Relaxed structures: Ga4As3P

In Ga4As3P, a fraction x of the As atoms was replaced by Sb. Every composition used one cell of 8 atoms with 3 of these sites, and the atoms and the lattice relaxed.

Ga4As3P (P-43m), relaxed in LAK (VASP):
{"group": "P-43m", "cell": {"a": 5.704}, "sites": [["As", "3d", 0, 0, 0.5], ["Ga", "4e", 0.2543, 0.2543, 0.2543], ["P", "1b", 0.5, 0.5, 0.5]]}

Ga4As3P (P-43m), relaxed in LDA (CP2K):
{"group": "P-43m", "cell": {"a": 5.566}, "sites": [["As", "3d", 0, 0, 0.5], ["Ga", "4e", 0.2546, 0.2546, 0.2546], ["P", "1b", 0.5, 0.5, 0.5]]}

Ga4SbAs2P (P-42m), relaxed in LAK (VASP):
{"group": "P-42m", "cell": {"a": 5.832, "c": 5.824}, "sites": [["As", "2f", 0, 0.5, 0.5], ["Ga", "4n", 0.2632, 0.2632, 0.7478], ["P", "1d", 0.5, 0.5, 0], ["Sb", "1a", 0, 0, 0]]}

Ga4Sb2AsP (P-42m), relaxed in r2SCAN (VASP):
{"group": "P-42m", "cell": {"a": 5.841, "c": 5.863}, "sites": [["As", "1d", 0.5, 0.5, 0], ["Ga", "4n", 0.2451, 0.2451, 0.7717], ["P", "1a", 0, 0, 0], ["Sb", "2f", 0, 0.5, 0.5]]}

Ga4Sb2AsP (P-42m), relaxed in PBEsol (VASP):
{"group": "P-42m", "cell": {"a": 5.827, "c": 5.844}, "sites": [["As", "1d", 0.5, 0.5, 0], ["Ga", "4n", 0.2448, 0.2448, 0.7722], ["P", "1a", 0, 0, 0], ["Sb", "2f", 0, 0.5, 0.5]]}

Ga4Sb2AsP (P-42m), relaxed in LAK (VASP):
{"group": "P-42m", "cell": {"a": 5.941, "c": 5.957}, "sites": [["As", "1d", 0.5, 0.5, 0], ["Ga", "4n", 0.2432, 0.2432, 0.7726], ["P", "1a", 0, 0, 0], ["Sb", "2f", 0, 0.5, 0.5]]}

Ga4Sb2AsP (P-42m), relaxed in LDA (CP2K):
{"group": "P-42m", "cell": {"a": 5.784, "c": 5.793}, "sites": [["As", "1d", 0.5, 0.5, 0], ["Ga", "4n", 0.2449, 0.2449, 0.7713], ["P", "1a", 0, 0, 0], ["Sb", "2f", 0, 0.5, 0.5]]}

Ga4Sb3P (P-43m), relaxed in LAK (VASP):
{"group": "P-43m", "cell": {"a": 6.08}, "sites": [["Ga", "4e", 0.2641, 0.2641, 0.2641], ["P", "1b", 0.5, 0.5, 0.5], ["Sb", "3d", 0, 0, 0.5]]}
